Relaxed structures: GeSi2N4

One point defect at a time was put into GeSi2N4: N vacancy (next to 1 Ge and 3 Si); Si vacancy (6-fold site). The perfect cell has 28 atoms. Its lattice was held, and the atoms relaxed.

A neutral Si vacancy (6-fold site) in GeSi2N4 (Imma), 28-atom cell, spin-polarized, relaxed in PBEsol (VASP):
{"group": "P2/m", "cell": {"a": 5.584, "b": 5.604, "c": 7.915, "beta": 90.0}, "sites": [["Ge", "4o", 0.2361, 0.2544, 0.7552], ["N", "2m", 0.0005, 0, 0.2565], ["N", "2m", 0.4833, 0, 0.7297], ["N", "2n", 0.0011, 0.5, 0.7545], ["N", "2n", 0.4876, 0.5, 0.7601], ["N", "4o", 0.2483, 0.2321, 0.4997], ["N", "4o", 0.2932, 0.2471, 0.002], ["Si", "1c", 0, 0, 0.5], ["Si", "1e", 0.5, 0.5, 0], ["Si", "1g", 0.5, 0, 0.5], ["Si", "2m", 0.2684, 0, 0.1369], ["Si", "2n", 0.2523, 0.5, 0.3738]]}
